Relaxed structures: NbVCo2Ge2

In NbVCo2Ge2, one Co atom in 16 (site 1 of 8) was replaced by Fe, Ni or Ir. All runs used one cell of 48 atoms, in which the atoms and the lattice relaxed.

NbVCo2Ge2 (Pm), relaxed in r2SCAN:
{"group": "Pm", "cell": {"a": 7.884, "b": 3.943, "c": 11.823, "beta": 109.46}, "sites": [["Co", "1a", 0.054, 0, 0.6192], ["Co", "1a", 0.3166, 0, 0.1299], ["Co", "1a", 0.5675, 0, 0.6243], ["Co", "1a", 0.8151, 0, 0.131], ["Co", "1b", 0.1864, 0.5, 0.3692], ["Co", "1b", 0.4425, 0.5, 0.8716], ["Co", "1b", 0.6863, 0.5, 0.3745], ["Co", "1b", 0.9308, 0.5, 0.872], ["Ge", "1a", 0.1255, 0, 0.2491], ["Ge", "1a", 0.3804, 0, 0.7473], ["Ge", "1a", 0.6275, 0, 0.2546], ["Ge", "1a", 0.869, 0, 0.7465], ["Ge", "1b", 0.2522, 0.5, 0.0024], ["Ge", "1b", 0.5056, 0.5, 0.4993], ["Ge", "1b", 0.7517, 0.5, 0.0023], ["Ge", "1b", 0.9922, 0.5, 0.4938], ["Nb", "1a", 0.2495, 0, 0.4972], ["Nb", "1a", 0.502, 0, 0.0009], ["Nb", "1a", 0.9998, 0, 0], ["Nb", "1b", 0.1236, 0.5, 0.747], ["V", "1a", 0.7496, 0, 0.4989], ["V", "1b", 0.3762, 0.5, 0.251], ["V", "1b", 0.6262, 0.5, 0.7488], ["V", "1b", 0.8758, 0.5, 0.2503]]}

NbVCo2Ge2 (Pm), relaxed in PBEsol:
{"group": "Pm", "cell": {"a": 7.85, "b": 3.926, "c": 11.772, "beta": 109.46}, "sites": [["Co", "1a", 0.0544, 0, 0.6194], ["Co", "1a", 0.3167, 0, 0.13], ["Co", "1a", 0.5672, 0, 0.6241], ["Co", "1a", 0.8151, 0, 0.1309], ["Co", "1b", 0.1865, 0.5, 0.3694], ["Co", "1b", 0.4424, 0.5, 0.8717], ["Co", "1b", 0.6862, 0.5, 0.3743], ["Co", "1b", 0.931, 0.5, 0.872], ["Ge", "1a", 0.1255, 0, 0.2492], ["Ge", "1a", 0.3803, 0, 0.7473], ["Ge", "1a", 0.6276, 0, 0.2546], ["Ge", "1a", 0.869, 0, 0.7464], ["Ge", "1b", 0.2521, 0.5, 0.0025], ["Ge", "1b", 0.5056, 0.5, 0.4992], ["Ge", "1b", 0.7517, 0.5, 0.0023], ["Ge", "1b", 0.9923, 0.5, 0.4938], ["Nb", "1a", 0, 0, 0], ["Nb", "1a", 0.2497, 0, 0.4975], ["Nb", "1a", 0.5018, 0, 0.0009], ["Nb", "1b", 0.124, 0.5, 0.7473], ["V", "1a", 0.7493, 0, 0.4986], ["V", "1b", 0.3764, 0.5, 0.251], ["V", "1b", 0.6258, 0.5, 0.7485], ["V", "1b", 0.8755, 0.5, 0.2503]]}

Fe substituting for Co (site 1 of 8) in NbVCo2Ge2 (Pm), 1 in 16, spin-polarized, relaxed in r2SCAN:
48
Lattice="0 7.8966 0 7.8913 -3.9483 -0.0008 -3.9474 0 -11.1527" pbc="T T T"
Nb -3.943 3.948 -11.15
Co 3.994 -1.978 -9.731
Co -0.061 1.977 -9.724
Co 3.994 1.978 -9.731
Co -0.061 5.919 -9.724
V -1.987 1.973 -8.359
V -1.987 5.924 -8.359
Nb 1.971 -1.994 -8.341
Ge -0.038 0 -8.325
Ge 3.966 0 -8.323
Nb 1.971 1.994 -8.341
Ge -0.063 3.948 -8.336
Ge 3.985 3.948 -8.327
Co -2.02 0 -6.962
Co -2.013 3.948 -6.963
Fe 2.024 0 -6.897
Co 2.016 3.948 -6.908
Ge 5.868 -1.974 -5.572
V 3.961 0 -5.553
Ge 5.868 1.974 -5.572
V 3.948 3.948 -5.561
Ge 2.007 -1.97 -5.509
Nb -0.025 0 -5.539
Ge 2.007 1.97 -5.509
Nb -0.013 3.948 -5.544
Co 3.957 -1.982 -4.171
Co 3.957 1.982 -4.171
Co -0.022 1.98 -4.114
Co -0.022 5.917 -4.114
V 5.912 -1.974 -2.798
Ge -0.008 0 -2.777
Ge 3.944 0 -2.835
V 1.967 1.977 -2.796
V 5.912 1.974 -2.798
Ge -0.01 3.948 -2.774
Ge 3.944 3.948 -2.834
V 1.967 5.92 -2.796
Co 1.976 0 -1.462
Co 1.975 3.948 -1.462
Co 5.905 0 -1.446
Co 5.906 3.948 -1.448
Ge 5.911 -1.973 -0.031
Nb 0.002 0 -0.002
Nb 3.931 0 -0.007
Ge 1.969 1.974 -0.034
Ge 5.911 1.973 -0.031
Nb 3.933 3.948 -0.011
Ge 1.969 5.923 -0.034

Fe substituting for Co (site 1 of 8) in NbVCo2Ge2 (Pm), 1 in 16, spin-polarized, relaxed in PBEsol (doubtful):
48
Lattice="0 7.859 0 7.8523 -3.9295 -0.0012 -3.9273 0 -11.0996" pbc="T T T"
Nb -3.927 0 -11.098
Nb 3.925 0 -11.097
Co 3.972 -1.966 -9.685
Co -0.057 1.965 -9.68
Co 3.972 1.966 -9.685
Co -0.057 5.894 -9.68
Nb 1.961 -1.958 -8.288
Ge -0.047 0 -8.29
Ge 3.958 0 -8.283
V -1.975 1.964 -8.309
Nb 1.961 1.958 -8.288
Ge -0.048 3.929 -8.296
Ge 3.955 3.929 -8.286
V -1.975 5.895 -8.309
Co -2.01 0 -6.931
Fe 2.009 0 -6.877
Co -1.994 3.929 -6.934
Co 2.006 3.929 -6.869
Ge 1.999 -1.958 -5.483
Ge 5.839 -1.963 -5.544
Nb -0.002 0 -5.527
V 3.91 0 -5.548
Ge 1.999 1.958 -5.483
Ge 5.839 1.963 -5.544
Nb -0.006 3.929 -5.521
V 3.923 3.929 -5.532
Co 3.933 -1.972 -4.147
Co -0.017 1.97 -4.092
Co 3.933 1.972 -4.147
Co -0.017 5.889 -4.092
V 5.88 -1.965 -2.788
Ge -0.009 0 -2.768
Ge 3.923 0 -2.829
V 1.959 1.967 -2.782
V 5.88 1.965 -2.788
Ge -0.011 3.929 -2.763
Ge 3.924 3.929 -2.82
V 1.959 5.892 -2.782
Co 1.966 0 -1.458
Co 1.965 3.929 -1.455
Co 5.874 0 -1.444
Co 5.878 3.929 -1.443
Ge 5.882 -1.964 -0.027
Nb 3.913 0 -0.007
Ge 1.959 1.965 -0.032
Ge 5.882 1.964 -0.027
Nb 3.915 3.929 -0.007
Ge 1.959 5.894 -0.032

Ni substituting for Co (site 1 of 8) in NbVCo2Ge2 (Pm), 1 in 16, relaxed in r2SCAN:
48
Lattice="0 7.8878 0 7.8877 -3.9439 0.0021 -3.9496 0 -11.1581" pbc="T T T"
Co 3.972 -1.973 -9.725
Co -0.051 1.973 -9.721
Co 3.972 1.973 -9.725
Co -0.051 5.915 -9.721
Nb 1.964 -1.994 -8.352
V -1.992 1.973 -8.351
Nb 1.964 1.994 -8.352
V -1.992 5.915 -8.351
Ge -0.066 0 -8.344
Ge 3.976 0 -8.331
Ge -0.069 3.944 -8.338
Ge 3.983 3.944 -8.326
Co -2.013 0 -6.961
Co -2.021 3.944 -6.959
Ni 2.007 0 -6.913
Co 2.008 3.944 -6.921
Ge 5.866 -1.973 -5.571
Ge 5.866 1.973 -5.571
V 3.944 3.944 -5.565
Ge 2.007 -1.979 -5.506
Nb -0.029 0 -5.533
V 3.969 0 -5.537
Ge 2.007 1.979 -5.506
Nb -0.014 3.944 -5.548
Co 3.952 -1.964 -4.18
Co 3.952 1.964 -4.18
Co -0.017 1.967 -4.126
Co -0.017 5.921 -4.126
V 5.909 -1.973 -2.799
Ge -0.007 0 -2.774
Ge 3.94 0 -2.83
V 1.967 1.97 -2.789
V 5.909 1.973 -2.799
Ge -0.007 3.944 -2.781
Ge 3.941 3.944 -2.842
V 1.967 5.918 -2.789
Co 1.974 0 -1.456
Co 1.975 3.944 -1.458
Co 5.903 0 -1.445
Co 5.901 3.944 -1.449
Ge 5.909 -1.972 -0.033
Nb 0.001 0 -0.001
Nb 3.933 0 -0.01
Ge 1.968 1.972 -0.023
Ge 5.909 1.972 -0.033
Nb 0.001 3.944 -0.004
Nb 3.931 3.944 -0.012
Ge 1.968 5.916 -0.023

Ni substituting for Co (site 1 of 8) in NbVCo2Ge2 (Pm), 1 in 16, relaxed in PBEsol:
48
Lattice="0 7.8522 0 7.853 -3.9261 0.0024 -3.9327 0 -11.1126" pbc="T T T"
Co 3.952 -1.964 -9.686
Co -0.05 1.964 -9.682
Co 3.952 1.964 -9.686
Co -0.05 5.888 -9.682
Nb 1.955 -1.984 -8.32
Ge -0.066 0 -8.31
Ge 3.959 0 -8.298
V -1.983 1.964 -8.314
Nb 1.955 1.984 -8.32
Ge -0.068 3.926 -8.304
Ge 3.964 3.926 -8.292
V -1.983 5.888 -8.314
Co -2.004 0 -6.93
Ni 1.998 0 -6.885
Co -2.011 3.926 -6.929
Co 1.997 3.926 -6.895
Ge 5.841 -1.964 -5.546
Nb -0.029 0 -5.513
V 3.952 0 -5.512
Ge 1.997 1.972 -5.483
Ge 5.841 1.964 -5.546
Nb -0.016 3.926 -5.528
V 3.928 3.926 -5.539
Ge 1.997 5.88 -5.483
Co 3.934 -1.955 -4.162
Co 3.934 1.955 -4.162
Co -0.017 1.958 -4.113
Co -0.017 5.894 -4.113
V 5.881 -1.964 -2.786
Ge -0.007 0 -2.764
Ge 3.923 0 -2.818
V 1.96 1.962 -2.777
V 5.881 1.964 -2.786
Ge -0.007 3.926 -2.771
Ge 3.923 3.926 -2.83
V 1.96 5.891 -2.777
Co 1.965 0 -1.45
Co 1.966 3.926 -1.452
Co 5.877 0 -1.439
Co 5.875 3.926 -1.443
Nb 7.852 -3.926 0.002
Ge 5.883 -1.963 -0.032
Nb 3.917 0 -0.009
Ge 1.959 1.963 -0.022
Ge 5.883 1.963 -0.032
Nb 0 3.926 -0.005
Nb 3.915 3.926 -0.011
Ge 1.959 5.889 -0.022

Ir substituting for Co (site 1 of 8) in NbVCo2Ge2 (Pm), 1 in 16, relaxed in r2SCAN:
48
Lattice="0 7.9202 0 7.9142 -3.9601 -0.002 -3.9571 0 -11.1979" pbc="T T T"
Co 4.007 -1.99 -9.789
Co -0.06 1.988 -9.779
Co 4.007 1.99 -9.789
Co -0.06 5.933 -9.779
Nb 1.981 -2.052 -8.429
Ge -0.094 0 -8.394
Ge 4.051 0 -8.414
V -1.991 1.977 -8.398
Nb 1.981 2.052 -8.429
Ge -0.071 3.96 -8.373
Ge 4.007 3.96 -8.366
V -1.991 5.943 -8.398
Co -2.037 0 -6.984
Co -2.004 3.96 -6.987
Ir 2.028 0 -6.933
Co 2.022 3.96 -6.941
Ge 5.883 -1.977 -5.594
Ge 5.883 1.977 -5.594
Nb -0.013 3.96 -5.558
V 3.957 3.96 -5.576
Nb -0.079 0 -5.511
V 4.029 0 -5.529
Ge 2.01 2.041 -5.481
Ge 2.01 5.879 -5.481
Co 3.977 -1.984 -4.175
Co 3.977 1.984 -4.175
Co -0.029 1.986 -4.115
Co -0.029 5.935 -4.115
V 5.928 -1.98 -2.806
Ge -0.007 0 -2.774
Ge 3.953 0 -2.836
V 1.972 1.984 -2.791
V 5.928 1.98 -2.806
Ge -0.011 3.96 -2.785
Ge 3.955 3.96 -2.844
V 1.972 5.936 -2.791
Co 1.981 0 -1.466
Co 5.922 0 -1.453
Co 1.981 3.96 -1.467
Co 5.921 3.96 -1.457
Ge 5.928 -1.978 -0.049
Nb 0 0 -0.008
Nb 3.942 0 -0.015
Ge 1.976 1.979 -0.035
Ge 5.928 1.978 -0.049
Nb 0.006 3.96 -0.013
Nb 3.946 3.96 -0.018
Ge 1.976 5.941 -0.035

Ir substituting for Co (site 1 of 8) in NbVCo2Ge2 (Pm), 1 in 16, relaxed in PBEsol:
48
Lattice="0 7.8848 0 7.8795 -3.9424 -0.0018 -3.94 0 -11.1494" pbc="T T T"
Co 3.987 -1.981 -9.747
Co -0.057 1.979 -9.738
Co 3.987 1.981 -9.747
Co -0.057 5.906 -9.738
Nb 1.97 -2.043 -8.395
Ge -0.096 0 -8.359
Ge 4.036 0 -8.38
V -1.98 1.968 -8.357
Nb 1.97 2.043 -8.395
V -1.98 5.916 -8.357
Ge -0.071 3.942 -8.337
Ge 3.989 3.942 -8.329
Co -2.026 0 -6.951
Co -1.995 3.942 -6.955
Ir 2.019 0 -6.904
Co 2.01 3.942 -6.914
Ge 5.857 -1.968 -5.569
Ge 5.857 1.968 -5.569
Nb -0.079 0 -5.49
V 4.013 0 -5.503
Ge 2.001 2.035 -5.454
Nb -0.016 3.942 -5.537
V 3.942 3.942 -5.548
Ge 2.001 5.85 -5.454
Co 3.959 -1.975 -4.154
Co 3.959 1.975 -4.154
Co -0.03 1.977 -4.1
Co -0.03 5.908 -4.1
V 5.901 -1.971 -2.794
Ge -0.006 0 -2.763
Ge 3.935 0 -2.824
V 1.966 1.975 -2.777
V 5.901 1.971 -2.794
Ge -0.01 3.942 -2.774
Ge 3.937 3.942 -2.831
V 1.966 5.91 -2.777
Co 1.973 0 -1.458
Co 1.973 3.942 -1.459
Co 5.894 3.942 -1.451
Co 5.896 0 -1.448
Ge 5.903 -1.969 -0.049
Nb -0.002 0 -0.008
Nb 3.926 0 -0.015
Ge 1.967 1.971 -0.034
Ge 5.903 1.969 -0.049
Nb 0.004 3.942 -0.014
Nb 3.93 3.942 -0.018
Ge 1.967 5.914 -0.034
